Tetragonal RbBF4 from first principles

This crystal was modelled from RbAlF4 (P4/mbm) by replacing Al by B.

VASP relaxed the cell in PBE, with PBE PAW potentials (B, F, Rb_sv), a 520 eV cutoff, Gaussian smearing of 0.02 eV. That geometry also served for the hybrid PBE0 (VASP) and LAK (VASP). A copy was also relaxed with the machine-learned potential PET-MAD-S 1.6.

Computing times, on virtual CPUs of a shared server
Method | k-points | One run
PBE (VASP) | 5×5×4 | 1.8 min on 1 CPU
LAK (VASP) | 5×5×4 | 6.7 min on 1 CPU
PBE0 (VASP) | 3×3×2 | 5.7 min on 2 CPUs
PET-MAD-S 1.6 | n/a | under 1 s on 1 CPU
One run is the wall time to compute the 12-atom cell from scratch, at fixed geometry with those k-points, plus any analysis of its bands, orbitals and charges, which differs between methods.

The cell's proportions changed by 27% as it relaxed. A machine-learned potential finds that this structure, once disturbed, distorts and gains at least 597 meV per atom.

The crystal is tetragonal (P4/mbm). Its primitive cell in POSCAR format:
RbBF4
1.0
5.414 0 0
0 5.414 0
0 0 5.2414
F B Rb
8 2 2
Direct
0.5 0.5 0.2621
0 0 0.7379
0.5 0.5 0.7379
0 0 0.2621
0.2405 0.7405 0
0.2595 0.2405 0
0.7405 0.7595 0
0.7595 0.2595 0
0.5 0.5 0
0 0 0
0.5 0 0.5
0 0.5 0.5

B has 6 F at 1.37 to 1.92 Å.

At 0 K, PBE finds it unstable, with imaginary vibration at the zone centre (down to 800i cm⁻¹).

Property | Method and value
Band gap (eV) | PBE gives 6.00, PBE0 gives 9.03, LAK gives 6.91
Formation energy (eV/atom) | PBE gives −2.386, PET-MAD-S 1.6 gives −2.670
Volume per atom (Å³) | PBE gives 12.80, PET-MAD-S 1.6 gives 11.80
Harmonic-mean electron mass (m_e) | PBE gives 0.527
Long-wavelength refractive index | PBE gives 1.52
Highest TO phonon at Γ (cm⁻¹) | PBE gives 1298, PET-MAD-S 1.6 gives 1314

In PBE the gap is direct; the valence edge is mainly F p.